Relaxed structures: CuHg2AlTe4

The amount of As in CuHg2AlTe4 was varied, by putting it in place of one Te atom (site 1 of 3) in cells of 32 and 16 atoms. In each cell the atoms and the lattice relaxed.

CuHg2AlTe4 (Pmn21), relaxed in HSE06:
{"group": "Pmn2_1", "cell": {"a": 8.864, "b": 7.708, "c": 7.322}, "sites": [["Al", "2a", 0, 0.8317, 0.4994], ["Cu", "2a", 0, 0.1573, 0.9994], ["Hg", "4b", 0.2478, 0.3287, 0.4933], ["Te", "2a", 0, 0.145, 0.6419], ["Te", "2a", 0, 0.848, 0.1398], ["Te", "4b", 0.2472, 0.3188, 0.1064]]}

As substituting for Te (site 1 of 3) in CuHg2AlTe4 (Pmn21), 6.25% As, relaxed in r2SCAN:
32
Lattice="0 -7.661 -7.2731 0 7.7002 -7.3143 8.7574 -0.0196 7.2937" pbc="T T T"
Te 0 -1.095 -12.012
Al 0 1.32 -10.95
Te 4.378 1.126 -8.377
Te 0 1.112 -8.313
Te 2.133 -2.451 -8.02
Al 4.396 -1.267 -7.281
Cu 0 6.45 -7.308
Hg 2.197 -5.193 -7.165
Cu 0 -1.21 -7.167
Hg 2.195 2.536 -7.227
As 0 -1 -4.822
Te 4.372 -1.149 -4.651
Te 4.386 6.532 -4.672
Te 2.226 -5.15 -4.355
Te 2.232 2.44 -4.409
Te 6.531 2.53 -4.375
Cu 4.354 -6.463 -3.654
Hg 1.882 -2.31 -3.676
Al 0 1.159 -3.702
Cu 4.403 1.217 -3.675
Hg 6.876 5.37 -3.696
Hg 2.174 5.159 -3.565
Hg 6.584 -2.522 -3.545
Te 4.38 1.106 -1.084
Te 0 1.097 -1.041
Te 2.142 -2.471 -0.809
Te 6.615 5.21 -0.83
Te 6.624 -2.47 -0.726
Al 4.361 -1.286 0.013
Hg 6.56 -5.212 0.128
Hg 6.562 2.516 0.067
Te 6.526 2.42 2.884

As substituting for Te (site 1 of 3) in CuHg2AlTe4 (Pmn21), 6.25% As, relaxed in PBEsol:
32
Lattice="0 -7.5989 -7.2107 0 7.6315 -7.245 8.6827 -0.0163 7.2279" pbc="T T T"
Te 0 -1.106 -11.907
Al 0 1.307 -10.851
Te 4.339 1.132 -8.308
Te 0 -6.517 -8.22
Te 0 1.092 -8.218
Te 2.098 -2.433 -7.952
Al 4.36 -1.257 -7.213
Hg 2.174 2.517 -7.163
Cu 0 6.39 -7.233
Hg 2.177 -5.14 -7.115
Cu 0 -1.209 -7.119
As 0 -1.023 -4.788
Te 4.33 -1.131 -4.586
Te 4.353 6.484 -4.603
Te 2.226 2.42 -4.369
Te 2.227 -5.105 -4.324
Te 6.456 2.511 -4.341
Al 0 1.133 -3.667
Hg 6.797 5.299 -3.663
Cu 4.32 -6.4 -3.62
Hg 1.886 -2.316 -3.646
Cu 4.362 1.216 -3.637
Hg 6.524 -2.507 -3.519
Hg 2.159 5.109 -3.536
Te 4.344 1.116 -1.08
Te 2.104 -2.449 -0.807
Te 6.579 5.166 -0.824
Te 6.584 -2.449 -0.724
Al 4.322 -1.273 0.015
Hg 6.505 -5.156 0.113
Hg 6.509 2.5 0.065
Te 6.457 2.404 2.859

As substituting for Te (site 1 of 3) in CuHg2AlTe4 (Pmn21), 6.25% As, relaxed in HSE06:
32
Lattice="0 -7.64 -7.2758 0 7.6776 -7.3156 8.8123 -0.0188 7.2957" pbc="T T T"
Te 0 -1.107 -11.974
Al 0 1.318 -10.947
Te 0 -6.511 -8.31
Te 0 1.145 -8.31
Te 4.407 1.136 -8.344
Te 2.166 -2.428 -8.04
Al 4.424 -1.269 -7.277
Cu 0 6.439 -7.299
Hg 2.208 -5.149 -7.191
Cu 0 -1.198 -7.165
Hg 2.209 2.546 -7.241
As 0 -1.034 -4.78
Te 4.397 -1.178 -4.65
Te 4.415 6.481 -4.67
Te 2.223 -5.149 -4.377
Te 2.223 2.423 -4.424
Te 6.589 2.509 -4.397
Hg 1.921 -2.335 -3.686
Al 0 1.145 -3.693
Cu 4.427 1.213 -3.667
Hg 6.891 5.324 -3.706
Cu 4.386 -6.446 -3.647
Hg 6.62 -2.531 -3.564
Hg 2.192 5.128 -3.584
Te 4.406 1.117 -1.048
Te 2.173 -2.451 -0.814
Te 6.639 5.208 -0.834
Te 6.647 -2.447 -0.744
Al 4.389 -1.288 0.019
Hg 6.604 -5.168 0.105
Hg 6.603 2.527 0.054
Te 6.589 2.404 2.872

As substituting for Te (site 1 of 3) in CuHg2AlTe4 (Pmn21), 12.5% As, relaxed in r2SCAN:
16
Lattice="0 -0.0383 7.2707 0 7.6138 -0.0404 -8.7333 0 0" pbc="T T T"
Al -4.367 6.335 -0.01
Hg -6.555 2.472 0.099
Hg -2.179 2.472 0.099
Cu 0 6.361 0.094
As 0 6.559 2.438
Te -4.367 6.408 2.62
Te -6.518 2.441 2.906
Te -2.216 2.441 2.906
Al 0 1.122 3.58
Cu -4.367 1.166 3.593
Hg -6.847 5.26 3.59
Hg -1.886 5.26 3.59
Te 0 1.015 6.249
Te -4.367 1.069 6.191
Te -6.609 5.129 6.459
Te -2.124 5.129 6.459

As substituting for Te (site 1 of 3) in CuHg2AlTe4 (Pmn21), 12.5% As, relaxed in PBEsol:
16
Lattice="0 -0.0309 7.2108 0 7.5451 -0.0327 -8.6595 0 0" pbc="T T T"
Al -4.33 6.283 0.001
Hg -6.5 2.458 0.095
Hg -2.159 2.458 0.095
Cu 0 6.301 0.09
As 0 6.473 2.419
Te -4.33 6.362 2.63
Te -6.448 2.426 2.88
Te -2.212 2.426 2.88
Al 0 1.103 3.55
Cu -4.33 1.172 3.568
Hg -6.768 5.198 3.568
Hg -1.891 5.198 3.568
Te -4.33 1.088 6.131
Te 0 1.01 6.218
Te -6.571 5.093 6.405
Te -2.089 5.093 6.405

As substituting for Te (site 1 of 3) in CuHg2AlTe4 (Pmn21), 12.5% As, relaxed in HSE06:
16
Lattice="0 -0.0381 7.2669 0 7.6219 -0.0401 -8.7518 0 0" pbc="T T T"
Al -4.376 6.342 -0.011
Hg -6.572 2.491 0.079
Hg -2.179 2.491 0.079
Cu 0 6.379 0.107
As 0 6.548 2.48
Te -4.376 6.397 2.618
Te -6.551 2.441 2.885
Te -2.201 2.441 2.885
Al 0 1.126 3.58
Cu -4.376 1.173 3.596
Hg -6.838 5.236 3.587
Hg -1.914 5.236 3.587
Te 0 1.044 6.245
Te -4.376 1.078 6.217
Te -6.609 5.141 6.451
Te -2.142 5.141 6.451
